LaSbAl2O6 (R32)

LaSbAl2O6 was modelled from LaBiAl2O6 (R32; itself made from LaAlO3 by substitution) by replacing Bi by Sb.

How was it computed?
We optimised the atoms and lattice with plane-wave PBE in VASP, keeping the symmetry. We then ran r2SCAN (VASP) on the result. For comparison we relaxed it with the machine-learned potential SevenNet-0+D3(BJ).

Computing times, on virtual CPUs of a shared server
Method | k-points | One run
PBE (VASP) | 6×6×6 | 91 s on 1 CPU
r2SCAN (VASP) | 6×6×6 | 3.2 min on 2 CPUs
SevenNet-0+D3(BJ) | n/a | under 1 s on 1 CPU
One run is the wall time to compute the 10-atom cell from scratch, at fixed geometry with those k-points, plus any analysis of its bands, orbitals and charges, which differs between methods.

A machine-learned potential finds that this structure, once disturbed, distorts and gains at least 49 meV per atom.

What does the calculation predict?
Property | PBE | SevenNet-0+D3(BJ) | r2SCAN
Band gap (eV) | 1.76 | n/a | 2.02
Formation energy (eV/atom) | −2.633 | −2.768 | n/a
Volume per atom (Å³) | 10.97 | 10.70 | n/a
Harmonic-mean electron mass (m_e) | 0.306 | n/a | n/a

In PBE the gap is indirect; the valence edge is mainly O p and Sb s; the conduction edge is mainly Sb p. PBE in the program GPAW has no result, as it didn't converge within the allowed steps. The hybrid PBE0@PBE in the program GPAW has no result, as it didn't converge within the allowed steps.

What is known of its stability?
At 0 K, SevenNet-0+D3(BJ) finds it unstable, with imaginary vibration at the zone centre (down to 183i cm⁻¹).

Where are the atoms?
The crystal is trigonal (R32). Its primitive cell in extended XYZ format, in Å:
10
Lattice="2.6935 1.5551 4.3639 -2.6935 1.5551 4.3639 0 -3.1102 4.3639" pbc="T T T"
O 1.482 -0.543 4.364
O -1.211 -1.012 4.364
O -0.271 1.555 4.364
O 1.167 2.021 6.546
O -2.334 0 6.546
O 1.167 -2.021 6.546
Al 0 0 9.806
Al 0 0 3.285
La 0 0 0
Sb 0 0 6.546